Relaxed structures: AlVSe2Te2

Sheets with different numbers of (100) layers were taken from layered AlVSe2Te2, stacked as in the bulk. Indices refer to the conventional cell of the ordered crystal (Pm). Each sheet stands free in vacuum, and its atoms and in-plane lattice relaxed.

A sheet of AlVSe2Te2 (Pm), 1 layer, spin-polarized, relaxed in PBE+D3(BJ) (GPAW):
6
Lattice="3.3256 0 0 0 6.5575 0 0 0 16.1098" pbc="T T F"
Te 0 4.48 6.346
Se 1.663 1.175 6.467
V 0 0.187 7.953
Al 1.663 3.109 8.191
Se 0 2.019 9.642
Te 1.663 5.423 9.714

A sheet of AlVSe2Te2 (Pm), 2 layers, spin-polarized, relaxed in PBE+D3(BJ) (GPAW):
12
Lattice="3.3302 0 0 0 6.5782 0 0 0 22.1267" pbc="T T F"
Te 0 4.715 6.203
Se 1.665 1.378 6.303
V 0 0.417 7.821
Al 1.665 3.303 8.007
Se 0 2.242 9.483
Te 1.665 5.64 9.521
Se 1.665 1.013 12.617
Te 0 4.304 12.576
V 0 0.001 14.075
Al 1.665 2.912 14.424
Se 0 1.783 15.828
Te 1.665 5.257 15.868
